Relaxed structures: SnTe

In SnTe, a fraction x of the Te atoms was replaced by Se. Every composition used one cell of 8 atoms with 4 of these sites, and the atoms and the lattice relaxed.

Sn4Te3Se (Pm-3m), unstable to distortion according to a learned potential, relaxed in PBEsol (VASP):
{"group": "Pm-3m", "cell": {"a": 6.203}, "sites": [["Se", "1b", 0.5, 0.5, 0.5], ["Sn", "1a", 0, 0, 0], ["Sn", "3c", 0, 0.5, 0.5], ["Te", "3d", 0, 0, 0.5]]}

Sn2TeSe (P4/mmm), relaxed in PBEsol (VASP):
{"group": "P4/mmm", "cell": {"a": 4.328, "c": 6.124}, "sites": [["Se", "1c", 0.5, 0.5, 0], ["Sn", "1a", 0, 0, 0], ["Sn", "1d", 0.5, 0.5, 0.5], ["Te", "1b", 0, 0, 0.5]]}

Sn4TeSe3 (Pm-3m), unstable to distortion according to a learned potential, relaxed in PBEsol (VASP):
{"group": "Pm-3m", "cell": {"a": 6.034}, "sites": [["Se", "3d", 0, 0, 0.5], ["Sn", "1a", 0, 0, 0], ["Sn", "3c", 0, 0.5, 0.5], ["Te", "1b", 0.5, 0.5, 0.5]]}

SnSe (Fm-3m), relaxed in rSCAN (GPAW):
{"group": "Fm-3m", "cell": {"a": 6.011}, "sites": [["Se", "4b", 0, 0, 0.5], ["Sn", "4a", 0, 0, 0]]}
